Relaxed structures: GaAl2P2As

In GaAl2P2As, every As atom was replaced by N or Sb. Each began in the structure of GaAl2P2As, and the atoms and the lattice relaxed within its symmetry.

GaAl2P2As (P3m1), relaxed in PBEsol+D3(BJ) (GPAW):
{"group": "P3m1", "cell": {"a": 3.89, "c": 9.534}, "sites": [["Al", "1b", "1/3", "2/3", 0.6733], ["Al", "1c", "2/3", "1/3", 0.327], ["As", "1b", "1/3", "2/3", 0.4177], ["Ga", "1a", 0, 0, 0.9996], ["P", "1a", 0, 0, 0.7516], ["P", "1c", "2/3", "1/3", 0.0808]]}

GaAl2P2As (P3m1), relaxed in MS2 (GPAW):
{"group": "P3m1", "cell": {"a": 3.924, "c": 9.613}, "sites": [["Al", "1b", "1/3", "2/3", 0.6731], ["Al", "1c", "2/3", "1/3", 0.3272], ["As", "1b", "1/3", "2/3", 0.4173], ["Ga", "1a", 0, 0, 0.9996], ["P", "1a", 0, 0, 0.7513], ["P", "1c", "2/3", "1/3", 0.0814]]}

GaAl2P2As (P3m1), relaxed in PBE (CP2K):
{"group": "P3m1", "cell": {"a": 3.952, "c": 9.685}, "sites": [["Al", "1b", "1/3", "2/3", 0.6734], ["Al", "1c", "2/3", "1/3", 0.3269], ["As", "1b", "1/3", "2/3", 0.4173], ["Ga", "1a", 0, 0, 0.9996], ["P", "1a", 0, 0, 0.7519], ["P", "1c", "2/3", "1/3", 0.081]]}

GaAl2P2N (P3m1), relaxed in PBEsol (VASP):
{"group": "P3m1", "cell": {"a": 3.606, "c": 8.918}, "sites": [["Al", "1b", "1/3", "2/3", 0.6309], ["Al", "1c", "2/3", "1/3", 0.364], ["Ga", "1a", 0, 0, 0.9987], ["N", "1b", "1/3", "2/3", 0.4182], ["P", "1a", 0, 0, 0.7377], ["P", "1c", "2/3", "1/3", 0.1004]]}

GaAl2P2N (P3m1), relaxed in PBEsol+D3(BJ) (GPAW):
{"group": "P3m1", "cell": {"a": 3.591, "c": 8.912}, "sites": [["Al", "1b", "1/3", "2/3", 0.6301], ["Al", "1c", "2/3", "1/3", 0.3649], ["Ga", "1a", 0, 0, 0.9979], ["N", "1b", "1/3", "2/3", 0.4176], ["P", "1a", 0, 0, 0.7362], ["P", "1c", "2/3", "1/3", 0.1032]]}

GaAl2P2N (P3m1), relaxed in MS2 (GPAW):
{"group": "P3m1", "cell": {"a": 3.631, "c": 8.942}, "sites": [["Al", "1b", "1/3", "2/3", 0.6314], ["Al", "1c", "2/3", "1/3", 0.364], ["Ga", "1a", 0, 0, 0.9983], ["N", "1b", "1/3", "2/3", 0.4194], ["P", "1a", 0, 0, 0.7347], ["P", "1c", "2/3", "1/3", 0.1021]]}

GaAl2P2N (P3m1), relaxed in PBE (CP2K):
{"group": "P3m1", "cell": {"a": 3.648, "c": 8.992}, "sites": [["Al", "1b", "1/3", "2/3", 0.6319], ["Al", "1c", "2/3", "1/3", 0.3638], ["Ga", "1a", 0, 0, 0.9979], ["N", "1b", "1/3", "2/3", 0.42], ["P", "1a", 0, 0, 0.7357], ["P", "1c", "2/3", "1/3", 0.1007]]}

GaAl2P2Sb (P3m1), relaxed in PBEsol (VASP):
{"group": "P3m1", "cell": {"a": 4.016, "c": 9.923}, "sites": [["Al", "1b", "1/3", "2/3", 0.6884], ["Al", "1c", "2/3", "1/3", 0.3095], ["Ga", "1a", 0, 0, 0.9992], ["P", "1a", 0, 0, 0.76], ["P", "1c", "2/3", "1/3", 0.0718], ["Sb", "1b", "1/3", "2/3", 0.421]]}

GaAl2P2Sb (P3m1), relaxed in PBEsol+D3(BJ) (GPAW):
{"group": "P3m1", "cell": {"a": 3.987, "c": 9.845}, "sites": [["Al", "1b", "1/3", "2/3", 0.6874], ["Al", "1c", "2/3", "1/3", 0.311], ["Ga", "1a", 0, 0, 0.999], ["P", "1a", 0, 0, 0.7581], ["P", "1c", "2/3", "1/3", 0.073], ["Sb", "1b", "1/3", "2/3", 0.4214]]}

GaAl2P2Sb (P3m1), relaxed in MS2 (GPAW):
{"group": "P3m1", "cell": {"a": 4.029, "c": 9.938}, "sites": [["Al", "1b", "1/3", "2/3", 0.687], ["Al", "1c", "2/3", "1/3", 0.3115], ["Ga", "1a", 0, 0, 0.9991], ["P", "1a", 0, 0, 0.7584], ["P", "1c", "2/3", "1/3", 0.074], ["Sb", "1b", "1/3", "2/3", 0.4201]]}

GaAl2P2Sb (P3m1), relaxed in PBE (CP2K):
{"group": "P3m1", "cell": {"a": 4.068, "c": 10.022}, "sites": [["Al", "1b", "1/3", "2/3", 0.6876], ["Al", "1c", "2/3", "1/3", 0.3112], ["Ga", "1a", 0, 0, 0.9988], ["P", "1a", 0, 0, 0.7589], ["P", "1c", "2/3", "1/3", 0.0738], ["Sb", "1b", "1/3", "2/3", 0.4197]]}

GaAl2P2Sb (P3m1), held on the lattice of GaAl2P2As, relaxed in PBEsol (VASP):
{"group": "P3m1", "cell": {"a": 3.909, "c": 9.584}, "sites": [["Al", "1b", "1/3", "2/3", 0.6898], ["Al", "1c", "2/3", "1/3", 0.3092], ["Ga", "1a", 0, 0, 0.9997], ["P", "1a", 0, 0, 0.7588], ["P", "1c", "2/3", "1/3", 0.0699], ["Sb", "1b", "1/3", "2/3", 0.4226]]}

GaAl2P2Sb (P3m1), held on the lattice of GaAl2P2As, relaxed in PBEsol+D3(BJ) (GPAW):
{"group": "P3m1", "cell": {"a": 3.89, "c": 9.536}, "sites": [["Al", "1b", "1/3", "2/3", 0.6892], ["Al", "1c", "2/3", "1/3", 0.3104], ["Ga", "1a", 0, 0, 0.9995], ["P", "1a", 0, 0, 0.7567], ["P", "1c", "2/3", "1/3", 0.0712], ["Sb", "1b", "1/3", "2/3", 0.423]]}

GaAl2P2Sb (P3m1), held on the lattice of GaAl2P2As, relaxed in MS2 (GPAW):
{"group": "P3m1", "cell": {"a": 3.925, "c": 9.612}, "sites": [["Al", "1b", "1/3", "2/3", 0.6885], ["Al", "1c", "2/3", "1/3", 0.3108], ["Ga", "1a", 0, 0, 0.9996], ["P", "1a", 0, 0, 0.7571], ["P", "1c", "2/3", "1/3", 0.0722], ["Sb", "1b", "1/3", "2/3", 0.4217]]}

GaAl2P2Sb (P3m1), held on the lattice of GaAl2P2As, relaxed in PBE (CP2K):
{"group": "P3m1", "cell": {"a": 3.952, "c": 9.685}, "sites": [["Al", "1b", "1/3", "2/3", 0.6886], ["Al", "1c", "2/3", "1/3", 0.3106], ["Ga", "1a", 0, 0, 0.9996], ["P", "1a", 0, 0, 0.758], ["P", "1c", "2/3", "1/3", 0.0721], ["Sb", "1b", "1/3", "2/3", 0.4212]]}
